Relaxed structures: Sc4IrCu2Al

In Sc4IrCu2Al, one Sc atom in 16 (next to 3 Al, 4 Cu, 1 Ir and 6 Sc) was replaced by Zr, Er or Ta. All runs used one cell of 32 atoms, in which the atoms and the lattice relaxed.

Sc4IrCu2Al (R-3m), relaxed in GAM (VASP):
{"group": "R-3m", "cell": {"a": 4.662, "c": 22.937}, "sites": [["Al", "3b", 0, 0, 0.5], ["Cu", "6c", 0, 0, 0.2467], ["Ir", "3a", 0, 0, 0], ["Sc", "6c", 0, 0, 0.1219], ["Sc", "6c", 0, 0, 0.3725]]}

Sc4IrCu2Al (R-3m), relaxed in HSE06 (our DFT code):
{"group": "R-3m", "cell": {"a": 4.64, "c": 22.868}, "sites": [["Al", "3b", 0, 0, 0.5], ["Cu", "6c", 0, 0, 0.2428], ["Ir", "3a", 0, 0, 0], ["Sc", "6c", 0, 0, 0.1185], ["Sc", "6c", 0, 0, 0.3699]]}

Zr substituting for Sc (next to 3 Al, 4 Cu, 1 Ir and 6 Sc) in Sc4IrCu2Al (R-3m), 1 in 16, relaxed in r2SCAN (our DFT code):
{"group": "R3m", "cell": {"a": 9.245, "c": 22.792}, "sites": [["Al", "3a", 0, 0, 0.501], ["Al", "9b", 0.0009, 0.5005, 0.4996], ["Cu", "3a", 0, 0, 0.242], ["Cu", "3a", 0, 0, 0.7609], ["Cu", "9b", 0.0025, 0.5013, 0.7592], ["Cu", "9b", 0.0033, 0.5017, 0.2399], ["Ir", "3a", 0, 0, 0.9996], ["Ir", "9b", 0.0008, 0.5004, 0.9998], ["Sc", "3a", 0, 0, 0.1193], ["Sc", "3a", 0, 0, 0.3711], ["Sc", "3a", 0, 0, 0.63], ["Sc", "9b", 0.0006, 0.5003, 0.8814], ["Sc", "9b", 0.0011, 0.5006, 0.37], ["Sc", "9b", 0.002, 0.501, 0.1182], ["Sc", "9b", 0.1675, 0.3349, 0.9634], ["Zr", "3a", 0, 0, 0.8821]]}

Zr substituting for Sc (next to 3 Al, 4 Cu, 1 Ir and 6 Sc) in Sc4IrCu2Al (R-3m), 1 in 16, relaxed in PBEsol (our DFT code):
{"group": "R3m", "cell": {"a": 9.169, "c": 22.613}, "sites": [["Al", "3a", 0, 0, 0.499], ["Al", "9b", 0.1671, 0.3341, 0.8338], ["Cu", "3a", 0, 0, 0.2392], ["Cu", "3a", 0, 0, 0.758], ["Cu", "9b", 0.1678, 0.3357, 0.5742], ["Cu", "9b", 0.1685, 0.3371, 0.0932], ["Ir", "3a", 0, 0, 0.0001], ["Ir", "9b", 0.1671, 0.3341, 0.3335], ["Sc", "3a", 0, 0, 0.3701], ["Sc", "3a", 0, 0, 0.6288], ["Sc", "3a", 0, 0, 0.8807], ["Sc", "9b", 0.0014, 0.5007, 0.3702], ["Sc", "9b", 0.167, 0.334, 0.4521], ["Sc", "9b", 0.1673, 0.3345, 0.9632], ["Sc", "9b", 0.1677, 0.3353, 0.215], ["Zr", "3a", 0, 0, 0.118]]}

Zr substituting for Sc (next to 3 Al, 4 Cu, 1 Ir and 6 Sc) in Sc4IrCu2Al (R-3m), 1 in 16, relaxed in GAM (VASP):
{"group": "R3m", "cell": {"a": 9.328, "c": 22.921}, "sites": [["Al", "3a", 0, 0, 0.5005], ["Al", "9b", 0.167, 0.3339, 0.8331], ["Cu", "3a", 0, 0, 0.2465], ["Cu", "3a", 0, 0, 0.753], ["Cu", "9b", 0.001, 0.5005, 0.7534], ["Cu", "9b", 0.0023, 0.5011, 0.2469], ["Ir", "3a", 0, 0, 0.9991], ["Ir", "9b", 0.0002, 0.5001, 0.0001], ["Sc", "3a", 0, 0, 0.122], ["Sc", "3a", 0, 0, 0.3729], ["Sc", "3a", 0, 0, 0.6277], ["Sc", "9b", 0.0002, 0.5001, 0.8781], ["Sc", "9b", 0.0005, 0.5003, 0.3725], ["Sc", "9b", 0.0008, 0.5004, 0.122], ["Sc", "9b", 0.1669, 0.3338, 0.9608], ["Zr", "3a", 0, 0, 0.8777]]}

Zr substituting for Sc (next to 3 Al, 4 Cu, 1 Ir and 6 Sc) in Sc4IrCu2Al (R-3m), 1 in 16, relaxed in HSE06 (our DFT code):
{"group": "R3m", "cell": {"a": 9.286, "c": 22.842}, "sites": [["Al", "3a", 0, 0, 0.501], ["Al", "9b", 0.0016, 0.5008, 0.4997], ["Cu", "3a", 0, 0, 0.2439], ["Cu", "3a", 0, 0, 0.759], ["Cu", "9b", 0.0023, 0.5012, 0.7573], ["Cu", "9b", 0.0025, 0.5013, 0.2418], ["Ir", "3a", 0, 0, 0.9989], ["Ir", "9b", 0.0009, 0.5005, 0.9999], ["Sc", "3a", 0, 0, 0.1192], ["Sc", "3a", 0, 0, 0.3708], ["Sc", "3a", 0, 0, 0.6303], ["Sc", "9b", 0.0007, 0.5004, 0.8814], ["Sc", "9b", 0.0012, 0.5006, 0.3698], ["Sc", "9b", 0.0019, 0.501, 0.1183], ["Sc", "9b", 0.1672, 0.3343, 0.9635], ["Zr", "3a", 0, 0, 0.8817]]}

Ta substituting for Sc (next to 3 Al, 4 Cu, 1 Ir and 6 Sc) in Sc4IrCu2Al (R-3m), 1 in 16, relaxed in r2SCAN (our DFT code):
{"group": "R3m", "cell": {"a": 9.213, "c": 22.734}, "sites": [["Al", "3a", 0, 0, 0.5006], ["Al", "9b", 0.0096, 0.5048, 0.5004], ["Cu", "3a", 0, 0, 0.244], ["Cu", "3a", 0, 0, 0.7659], ["Cu", "9b", 0.0031, 0.5016, 0.7588], ["Cu", "9b", 0.171, 0.3419, 0.5719], ["Ir", "3a", 0, 0, 0.9967], ["Ir", "9b", 0.0015, 0.5008, 0.9996], ["Sc", "3a", 0, 0, 0.1213], ["Sc", "3a", 0, 0, 0.3712], ["Sc", "3a", 0, 0, 0.6297], ["Sc", "9b", 0.0001, 0.5001, 0.8812], ["Sc", "9b", 0.0005, 0.5002, 0.6295], ["Sc", "9b", 0.0014, 0.5007, 0.3702], ["Sc", "9b", 0.0023, 0.5011, 0.1179], ["Ta", "3a", 0, 0, 0.8823]]}

Ta substituting for Sc (next to 3 Al, 4 Cu, 1 Ir and 6 Sc) in Sc4IrCu2Al (R-3m), 1 in 16, relaxed in PBEsol (our DFT code):
{"group": "R3m", "cell": {"a": 9.138, "c": 22.56}, "sites": [["Al", "3a", 0, 0, 0.4994], ["Al", "9b", 0.171, 0.342, 0.833], ["Cu", "3a", 0, 0, 0.2346], ["Cu", "3a", 0, 0, 0.7562], ["Cu", "9b", 0.0069, 0.5034, 0.7611], ["Cu", "9b", 0.1681, 0.3362, 0.5746], ["Ir", "3a", 0, 0, 0.0027], ["Ir", "9b", 0.1674, 0.3347, 0.3338], ["Sc", "3a", 0, 0, 0.3705], ["Sc", "3a", 0, 0, 0.6288], ["Sc", "3a", 0, 0, 0.8788], ["Sc", "9b", 0.1668, 0.3336, 0.4523], ["Sc", "9b", 0.1669, 0.3339, 0.704], ["Sc", "9b", 0.1675, 0.3349, 0.963], ["Sc", "9b", 0.1678, 0.3356, 0.2153], ["Ta", "3a", 0, 0, 0.1178]]}

Ta substituting for Sc (next to 3 Al, 4 Cu, 1 Ir and 6 Sc) in Sc4IrCu2Al (R-3m), 1 in 16, relaxed in GAM (VASP):
{"group": "R3m", "cell": {"a": 9.291, "c": 22.847}, "sites": [["Al", "3a", 0, 0, 0.5002], ["Al", "9b", 0.0062, 0.5031, 0.5005], ["Cu", "3a", 0, 0, 0.248], ["Cu", "3a", 0, 0, 0.7553], ["Cu", "9b", 0.0009, 0.5004, 0.7532], ["Cu", "9b", 0.1694, 0.3388, 0.5795], ["Ir", "3a", 0, 0, 0.9961], ["Ir", "9b", 0.001, 0.5005, 0.0001], ["Sc", "3a", 0, 0, 0.1235], ["Sc", "3a", 0, 0, 0.373], ["Sc", "3a", 0, 0, 0.6276], ["Sc", "9b", 0.0021, 0.5011, 0.6268], ["Sc", "9b", 0.1667, 0.3334, 0.2114], ["Sc", "9b", 0.1668, 0.3335, 0.7058], ["Sc", "9b", 0.1668, 0.3336, 0.4557], ["Ta", "3a", 0, 0, 0.8771]]}

Ta substituting for Sc (next to 3 Al, 4 Cu, 1 Ir and 6 Sc) in Sc4IrCu2Al (R-3m), 1 in 16, relaxed in HSE06 (our DFT code):
{"group": "R3m", "cell": {"a": 9.256, "c": 22.768}, "sites": [["Al", "3a", 0, 0, 0.4991], ["Al", "9b", 0.1717, 0.3433, 0.8329], ["Cu", "3a", 0, 0, 0.2368], ["Cu", "3a", 0, 0, 0.7542], ["Cu", "9b", 0.0078, 0.5039, 0.7592], ["Cu", "9b", 0.1684, 0.3368, 0.5765], ["Ir", "3a", 0, 0, 0.0044], ["Ir", "9b", 0.1676, 0.3351, 0.3336], ["Sc", "3a", 0, 0, 0.3699], ["Sc", "3a", 0, 0, 0.6288], ["Sc", "3a", 0, 0, 0.8788], ["Sc", "9b", 0.1669, 0.3337, 0.452], ["Sc", "9b", 0.1672, 0.3344, 0.7036], ["Sc", "9b", 0.1672, 0.3344, 0.9635], ["Sc", "9b", 0.1677, 0.3355, 0.2152], ["Ta", "3a", 0, 0, 0.1183]]}
